Computed properties of MgB2TiO6 (R-3)

The starting structure is that of MgB2SnO6 (R-3), with Sn replaced by Ti.

How was it computed?
The geometry is from PBEsol (VASP, 520 eV cutoff) under symmetry constraints. Single-point runs followed with G0W0@PBE (VASP) and r2SCAN (VASP). Values from the machine-learned potential MACE-MPA-0 follow a separate relaxation.

Computing times, on virtual CPUs of a shared server
Method | k-points | One run
PBEsol (VASP) | 7×7×7 | 1.8 min on 1 CPU
r2SCAN (VASP) | 7×7×7 | 6.4 min on 1 CPU
G0W0@PBE (VASP) | 3×3×3 | 8.7 min on 8 CPUs
MACE-MPA-0 | n/a | under 1 s on 1 CPU
One run is the wall time to compute the 10-atom cell from scratch, at fixed geometry with those k-points, plus any analysis of its bands, orbitals and charges, which differs between methods.

The G0W0@PBE k-mesh misses a band edge, which was reached by a step of 0.19 eV along the PBEsol bands.

What does the calculation predict?
Property | Method and value
Band gap (eV) | PBEsol gives 2.96, G0W0@PBE gives 5.09, r2SCAN gives 3.37
Formation energy (eV/atom) | PBEsol gives −2.778, MACE-MPA-0 gives −2.841
Volume per atom (Å³) | PBEsol gives 9.09, MACE-MPA-0 gives 9.45
Bulk modulus (GPa) | MACE-MPA-0 gives 148

In PBEsol the gap is direct; the valence edge is mainly O p; the conduction edge is mainly Ti d.

What is known of its stability?
At 0 K, MACE-MPA-0 finds no imaginary vibration in a supercell of 80 atoms.

Where are the atoms?
The crystal is trigonal, R-3 (No. 148, hexagonal axes), with a = 4.656 Å, c = 14.515 Å. Its sites are B 6c (0, 0, 0.2462); O 18f (0.3791, 0.0278, 0.0867); Mg 3a (0, 0, 0); Ti 3b (0, 0, 1/2). Mg has 6 O at 2.12 Å; Ti has 6 O at 1.97 Å; B has 3 O at 1.38 Å.